Relaxed structures: TiMoSi2

In TiMoSi2, every Ti atom was replaced by Zr or Hf. Each began in the structure of TiMoSi2, and the atoms and the lattice relaxed within its symmetry.

TiMoSi2 (Pmm2), relaxed in SCAN (VASP):
{"group": "Pmm2", "cell": {"a": 3.113, "b": 3.993, "c": 4.637}, "sites": [["Mo", "1c", 0.5, 0, 0.4855], ["Si", "1b", 0, 0.5, 0.6104], ["Si", "1d", 0.5, 0.5, 0.1201], ["Ti", "1a", 0, 0, 0.9871]]}

TiMoSi2 (Pmm2), relaxed in PBEsol (SIESTA):
{"group": "Pmm2", "cell": {"a": 3.081, "b": 4.009, "c": 4.649}, "sites": [["Mo", "1c", 0.5, 0, 0.4823], ["Si", "1b", 0, 0.5, 0.6153], ["Si", "1d", 0.5, 0.5, 0.1225], ["Ti", "1a", 0, 0, 0.9829]]}

ZrMoSi2 (Pmm2), unstable to distortion according to a learned potential, relaxed in LDA (VASP):
{"group": "Pmm2", "cell": {"a": 3.187, "b": 4.055, "c": 4.906}, "sites": [["Mo", "1c", 0.5, 0, 0.4807], ["Si", "1b", 0, 0.5, 0.5858], ["Si", "1d", 0.5, 0.5, 0.1635], ["Zr", "1a", 0, 0, 0.973]]}

ZrMoSi2 (Pmm2), unstable to distortion according to a learned potential, relaxed in SCAN (VASP):
{"group": "Pmm2", "cell": {"a": 3.232, "b": 4.075, "c": 4.957}, "sites": [["Mo", "1c", 0.5, 0, 0.4808], ["Si", "1b", 0, 0.5, 0.5835], ["Si", "1d", 0.5, 0.5, 0.165], ["Zr", "1a", 0, 0, 0.9736]]}

ZrMoSi2 (Pmm2), unstable to distortion according to a learned potential, relaxed in PBEsol (SIESTA):
{"group": "Pmm2", "cell": {"a": 3.208, "b": 4.083, "c": 4.922}, "sites": [["Mo", "1c", 0.5, 0, 0.4812], ["Si", "1b", 0, 0.5, 0.5865], ["Si", "1d", 0.5, 0.5, 0.161], ["Zr", "1a", 0, 0, 0.9742]]}

HfMoSi2 (Pmm2), unstable to distortion according to a learned potential, relaxed in LDA (VASP):
{"group": "Pmm2", "cell": {"a": 3.154, "b": 4.053, "c": 4.852}, "sites": [["Hf", "1a", 0, 0, 0.9735], ["Mo", "1c", 0.5, 0, 0.4797], ["Si", "1b", 0, 0.5, 0.5937], ["Si", "1d", 0.5, 0.5, 0.1561]]}

HfMoSi2 (Pmm2), unstable to distortion according to a learned potential, relaxed in SCAN (VASP):
{"group": "Pmm2", "cell": {"a": 3.188, "b": 4.082, "c": 4.852}, "sites": [["Hf", "1a", 0, 0, 0.9758], ["Mo", "1c", 0.5, 0, 0.48], ["Si", "1b", 0, 0.5, 0.5946], ["Si", "1d", 0.5, 0.5, 0.1526]]}

HfMoSi2 (Pmm2), unstable to distortion according to a learned potential, relaxed in PBEsol (SIESTA):
{"group": "Pmm2", "cell": {"a": 3.173, "b": 4.082, "c": 4.881}, "sites": [["Hf", "1a", 0, 0, 0.9738], ["Mo", "1c", 0.5, 0, 0.4798], ["Si", "1b", 0, 0.5, 0.5945], ["Si", "1d", 0.5, 0.5, 0.1549]]}

ZrMoSi2 (Pmm2), held on the lattice of TiMoSi2, relaxed in r2SCAN (VASP):
{"group": "Pmm2", "cell": {"a": 3.113, "b": 4.006, "c": 4.657}, "sites": [["Mo", "1c", 0.5, 0, 0.487], ["Si", "1b", 0, 0.5, 0.5833], ["Si", "1d", 0.5, 0.5, 0.1503], ["Zr", "1a", 0, 0, 0.9824]]}

ZrMoSi2 (Pmm2), held on the lattice of TiMoSi2, relaxed in LDA (VASP):
{"group": "Pmm2", "cell": {"a": 3.07, "b": 3.968, "c": 4.615}, "sites": [["Mo", "1c", 0.5, 0, 0.4864], ["Si", "1b", 0, 0.5, 0.5883], ["Si", "1d", 0.5, 0.5, 0.1467], ["Zr", "1a", 0, 0, 0.9817]]}

ZrMoSi2 (Pmm2), held on the lattice of TiMoSi2, relaxed in SCAN (VASP):
{"group": "Pmm2", "cell": {"a": 3.112, "b": 3.994, "c": 4.637}, "sites": [["Mo", "1c", 0.5, 0, 0.4876], ["Si", "1b", 0, 0.5, 0.5872], ["Si", "1d", 0.5, 0.5, 0.1445], ["Zr", "1a", 0, 0, 0.9837]]}

ZrMoSi2 (Pmm2), held on the lattice of TiMoSi2, relaxed in PBEsol (SIESTA):
{"group": "Pmm2", "cell": {"a": 3.08, "b": 4.009, "c": 4.649}, "sites": [["Mo", "1c", 0.5, 0, 0.4859], ["Si", "1b", 0, 0.5, 0.5901], ["Si", "1d", 0.5, 0.5, 0.1454], ["Zr", "1a", 0, 0, 0.9816]]}
